Crystal record: In7P2As3Sb2 (R3m)

The starting structure is that of InP (F-43m), with 3/7 of the P replaced by As and 2/7 of the P replaced by Sb in one ordered arrangement.

Structure relaxed by r2SCAN in the program VASP. Relaxed separately: PBEsol (VASP) and the machine-learned potential PET-OMat-S.

Computing times, on virtual CPUs of a shared Intel Xeon server
Method | k-points | One run
r2SCAN (VASP) | 7×7×7 | 4.4 min on 8 CPUs
PBEsol (VASP) | 7×7×7 | 3.2 min on 6 CPUs
SCAN+rVV10 (VASP) | 7×7×7 | 12 min on 4 CPUs
HSE06 (VASP) | 4×4×4 | 55 min on 16 CPUs
PET-OMat-S | n/a | under 1 s on 1 CPU
One run is the wall time to compute the 14-atom cell from scratch, at fixed geometry with those k-points, plus any analysis of its bands, orbitals and charges, which differs between methods.

The formation energy's elemental references include orthorhombic P.

The crystal is trigonal (R3m). Its primitive cell in POSCAR format:
In7P2As3Sb2
1.0
0 2.1838 -3.7824
0 2.1838 3.7824
25.0358 -2.1838 -1.2608
P As In Sb
2 3 7 2
Direct
0.18 0.36 0.54
0.6043 0.2086 0.813
0.0354 0.0708 0.1062
0.4677 0.9355 0.4032
0.8921 0.7841 0.6762
0.0003 0.0006 0.0009
0.7135 0.427 0.1406
0.4327 0.8653 0.298
0.1458 0.2917 0.4375
0.8568 0.7136 0.5704
0.5701 0.1403 0.7104
0.2811 0.5623 0.8434
0.7512 0.5024 0.2536
0.3189 0.6377 0.9566

At 0 K, PET-OMat-S finds a vibration that is very soft or unstable.

Method | Formation energy (eV/atom) | Volume per atom (Å³) | Bulk modulus (GPa)
r2SCAN | −0.306 | 29.54 | n/a
PBEsol | −0.128 | 29.16 | n/a
PET-OMat-S | −0.166 | 30.62 | 45

It has no band gap in r2SCAN.